Relaxed structures: ScCo3B2

A uniaxial stress strained ScCo3B2 along [11-20]. Positive strain is tensile. The atoms and the rest of the lattice relaxed, so that the only stress is the imposed one.

ScCo3B2 (P6/mmm), relaxed in LDA (VASP):
{"group": "P6/mmm", "cell": {"a": 4.787, "c": 2.928}, "sites": [["B", "2c", "1/3", "2/3", 0], ["Co", "3g", 0, 0.5, 0.5], ["Sc", "1a", 0, 0, 0]]}

ScCo3B2 (P6/mmm), relaxed in TM (VASP):
{"group": "P6/mmm", "cell": {"a": 4.853, "c": 2.941}, "sites": [["B", "2c", "1/3", "2/3", 0], ["Co", "3g", 0, 0.5, 0.5], ["Sc", "1a", 0, 0, 0]]}

ScCo3B2 (P6/mmm), relaxed in r2SCAN+rVV10 (our DFT code):
{"group": "P6/mmm", "cell": {"a": 4.869, "c": 2.91}, "sites": [["B", "2c", "1/3", "2/3", 0], ["Co", "3g", 0, 0.5, 0.5], ["Sc", "1a", 0, 0, 0]]}

ScCo3B2 (P6/mmm), relaxed in HSE06 (our DFT code):
{"group": "P6/mmm", "cell": {"a": 4.983, "c": 2.767}, "sites": [["B", "2c", "1/3", "2/3", 0], ["Co", "3g", 0, 0.5, 0.5], ["Sc", "1a", 0, 0, 0]]}

ScCo3B2 (P6/mmm), +1% uniaxial strain along [11-20], relaxed in r2SCAN (our DFT code):
{"group": "Cmmm", "cell": {"a": 4.929, "b": 8.457, "c": 2.898}, "sites": [["B", "4i", 0, 0.333, 0], ["Co", "2c", 0, 0.5, 0.5], ["Co", "4f", 0.25, 0.25, 0.5], ["Sc", "2a", 0, 0, 0]]}

ScCo3B2 (P6/mmm), +1% uniaxial strain along [11-20], relaxed in PBEsol (our DFT code):
{"group": "Cmmm", "cell": {"a": 4.875, "b": 8.356, "c": 2.937}, "sites": [["B", "4i", 0, 0.3329, 0], ["Co", "2c", 0, 0.5, 0.5], ["Co", "4f", 0.25, 0.25, 0.5], ["Sc", "2a", 0, 0, 0]]}

ScCo3B2 (P6/mmm), +1% uniaxial strain along [11-20], relaxed in LDA (VASP):
{"group": "Cmmm", "cell": {"a": 4.834, "b": 8.286, "c": 2.914}, "sites": [["B", "4i", 0, 0.3329, 0], ["Co", "2c", 0, 0.5, 0.5], ["Co", "4f", 0.25, 0.25, 0.5], ["Sc", "2a", 0, 0, 0]]}

ScCo3B2 (P6/mmm), +1% uniaxial strain along [11-20], relaxed in TM (VASP):
{"group": "Cmmm", "cell": {"a": 4.902, "b": 8.409, "c": 2.923}, "sites": [["B", "4i", 0, 0.3329, 0], ["Co", "2c", 0, 0.5, 0.5], ["Co", "4f", 0.25, 0.25, 0.5], ["Sc", "2a", 0, 0, 0]]}

ScCo3B2 (P6/mmm), +1% uniaxial strain along [11-20], relaxed in r2SCAN+rVV10 (our DFT code):
{"group": "Cmmm", "cell": {"a": 4.918, "b": 8.437, "c": 2.893}, "sites": [["B", "4i", 0, 0.333, 0], ["Co", "2c", 0, 0.5, 0.5], ["Co", "4f", 0.25, 0.25, 0.5], ["Sc", "2a", 0, 0, 0]]}

ScCo3B2 (P6/mmm), +1% uniaxial strain along [11-20], relaxed in HSE06 (our DFT code):
{"group": "Cmmm", "cell": {"a": 5.032, "b": 8.615, "c": 2.759}, "sites": [["B", "4i", 0, 0.3327, 0], ["Co", "2c", 0, 0.5, 0.5], ["Co", "4f", 0.25, 0.25, 0.5], ["Sc", "2a", 0, 0, 0]]}

ScCo3B2 (P6/mmm), +2% uniaxial strain along [11-20], relaxed in r2SCAN (our DFT code):
{"group": "Cmmm", "cell": {"a": 4.978, "b": 8.459, "c": 2.881}, "sites": [["B", "4i", 0, 0.3326, 0], ["Co", "2c", 0, 0.5, 0.5], ["Co", "4f", 0.25, 0.25, 0.5], ["Sc", "2a", 0, 0, 0]]}

ScCo3B2 (P6/mmm), +2% uniaxial strain along [11-20], relaxed in PBEsol (our DFT code):
{"group": "Cmmm", "cell": {"a": 4.924, "b": 8.354, "c": 2.922}, "sites": [["B", "4i", 0, 0.3325, 0], ["Co", "2c", 0, 0.5, 0.5], ["Co", "4f", 0.25, 0.25, 0.5], ["Sc", "2a", 0, 0, 0]]}

ScCo3B2 (P6/mmm), +2% uniaxial strain along [11-20], relaxed in LDA (VASP):
{"group": "Cmmm", "cell": {"a": 4.882, "b": 8.284, "c": 2.899}, "sites": [["B", "4i", 0, 0.3325, 0], ["Co", "2c", 0, 0.5, 0.5], ["Co", "4f", 0.25, 0.25, 0.5], ["Sc", "2a", 0, 0, 0]]}

ScCo3B2 (P6/mmm), +2% uniaxial strain along [11-20], relaxed in TM (VASP):
{"group": "Cmmm", "cell": {"a": 4.95, "b": 8.413, "c": 2.906}, "sites": [["B", "4i", 0, 0.3325, 0], ["Co", "2c", 0, 0.5, 0.5], ["Co", "4f", 0.25, 0.25, 0.5], ["Sc", "2a", 0, 0, 0]]}

ScCo3B2 (P6/mmm), +2% uniaxial strain along [11-20], relaxed in r2SCAN+rVV10 (our DFT code):
{"group": "Cmmm", "cell": {"a": 4.966, "b": 8.439, "c": 2.876}, "sites": [["B", "4i", 0, 0.3326, 0], ["Co", "2c", 0, 0.5, 0.5], ["Co", "4f", 0.25, 0.25, 0.5], ["Sc", "2a", 0, 0, 0]]}

ScCo3B2 (P6/mmm), +2% uniaxial strain along [11-20], relaxed in HSE06 (our DFT code):
{"group": "Cmmm", "cell": {"a": 5.082, "b": 8.598, "c": 2.751}, "sites": [["B", "4i", 0, 0.3322, 0], ["Co", "2c", 0, 0.5, 0.5], ["Co", "4f", 0.25, 0.25, 0.5], ["Sc", "2a", 0, 0, 0]]}

ScCo3B2 (P6/mmm), +3% uniaxial strain along [11-20], relaxed in r2SCAN (our DFT code):
{"group": "Cmmm", "cell": {"a": 5.027, "b": 8.461, "c": 2.865}, "sites": [["B", "4i", 0, 0.3321, 0], ["Co", "2c", 0, 0.5, 0.5], ["Co", "4f", 0.25, 0.25, 0.5], ["Sc", "2a", 0, 0, 0]]}

ScCo3B2 (P6/mmm), +3% uniaxial strain along [11-20], relaxed in PBEsol (our DFT code):
{"group": "Cmmm", "cell": {"a": 4.972, "b": 8.354, "c": 2.906}, "sites": [["B", "4i", 0, 0.3321, 0], ["Co", "2c", 0, 0.5, 0.5], ["Co", "4f", 0.25, 0.25, 0.5], ["Sc", "2a", 0, 0, 0]]}

ScCo3B2 (P6/mmm), +3% uniaxial strain along [11-20], relaxed in LDA (VASP):
{"group": "Cmmm", "cell": {"a": 4.93, "b": 8.283, "c": 2.883}, "sites": [["B", "4i", 0, 0.3321, 0], ["Co", "2c", 0, 0.5, 0.5], ["Co", "4f", 0.25, 0.25, 0.5], ["Sc", "2a", 0, 0, 0]]}

ScCo3B2 (P6/mmm), +3% uniaxial strain along [11-20], relaxed in TM (VASP):
{"group": "Cmmm", "cell": {"a": 4.999, "b": 8.416, "c": 2.889}, "sites": [["B", "4i", 0, 0.3321, 0], ["Co", "2c", 0, 0.5, 0.5], ["Co", "4f", 0.25, 0.25, 0.5], ["Sc", "2a", 0, 0, 0]]}

ScCo3B2 (P6/mmm), +3% uniaxial strain along [11-20], relaxed in r2SCAN+rVV10 (our DFT code):
{"group": "Cmmm", "cell": {"a": 5.015, "b": 8.44, "c": 2.861}, "sites": [["B", "4i", 0, 0.3321, 0], ["Co", "2c", 0, 0.5, 0.5], ["Co", "4f", 0.25, 0.25, 0.5], ["Sc", "2a", 0, 0, 0]]}

ScCo3B2 (P6/mmm), +3% uniaxial strain along [11-20], relaxed in HSE06 (our DFT code):
{"group": "Cmmm", "cell": {"a": 5.132, "b": 8.581, "c": 2.744}, "sites": [["B", "4i", 0, 0.3317, 0], ["Co", "2c", 0, 0.5, 0.5], ["Co", "4f", 0.25, 0.25, 0.5], ["Sc", "2a", 0, 0, 0]]}

ScCo3B2 (P6/mmm), +3% uniaxial strain along [11-20], other dimensions held, relaxed in r2SCAN (our DFT code):
{"group": "Cmmm", "cell": {"a": 5.027, "b": 8.453, "c": 2.916}, "sites": [["B", "4i", 0, 0.3322, 0], ["Co", "2c", 0, 0.5, 0.5], ["Co", "4f", 0.25, 0.25, 0.5], ["Sc", "2a", 0, 0, 0]]}

ScCo3B2 (P6/mmm), +3% uniaxial strain along [11-20], other dimensions held, relaxed in PBEsol (our DFT code):
{"group": "Cmmm", "cell": {"a": 4.972, "b": 8.361, "c": 2.95}, "sites": [["B", "4i", 0, 0.3323, 0], ["Co", "2c", 0, 0.5, 0.5], ["Co", "4f", 0.25, 0.25, 0.5], ["Sc", "2a", 0, 0, 0]]}

ScCo3B2 (P6/mmm), +3% uniaxial strain along [11-20], other dimensions held, relaxed in LDA (VASP):
{"group": "Cmmm", "cell": {"a": 4.93, "b": 8.291, "c": 2.928}, "sites": [["B", "4i", 0, 0.3323, 0], ["Co", "2c", 0, 0.5, 0.5], ["Co", "4f", 0.25, 0.25, 0.5], ["Sc", "2a", 0, 0, 0]]}

ScCo3B2 (P6/mmm), +3% uniaxial strain along [11-20], other dimensions held, relaxed in TM (VASP):
{"group": "Cmmm", "cell": {"a": 4.999, "b": 8.406, "c": 2.941}, "sites": [["B", "4i", 0, 0.3322, 0], ["Co", "2c", 0, 0.5, 0.5], ["Co", "4f", 0.25, 0.25, 0.5], ["Sc", "2a", 0, 0, 0]]}

ScCo3B2 (P6/mmm), +3% uniaxial strain along [11-20], other dimensions held, relaxed in r2SCAN+rVV10 (our DFT code):
{"group": "Cmmm", "cell": {"a": 5.015, "b": 8.434, "c": 2.91}, "sites": [["B", "4i", 0, 0.3323, 0], ["Co", "2c", 0, 0.5, 0.5], ["Co", "4f", 0.25, 0.25, 0.5], ["Sc", "2a", 0, 0, 0]]}

ScCo3B2 (P6/mmm), +3% uniaxial strain along [11-20], other dimensions held, relaxed in HSE06 (our DFT code):
{"group": "Cmmm", "cell": {"a": 5.132, "b": 8.63, "c": 2.767}, "sites": [["B", "4i", 0, 0.3319, 0], ["Co", "2c", 0, 0.5, 0.5], ["Co", "4f", 0.25, 0.25, 0.5], ["Sc", "2a", 0, 0, 0]]}
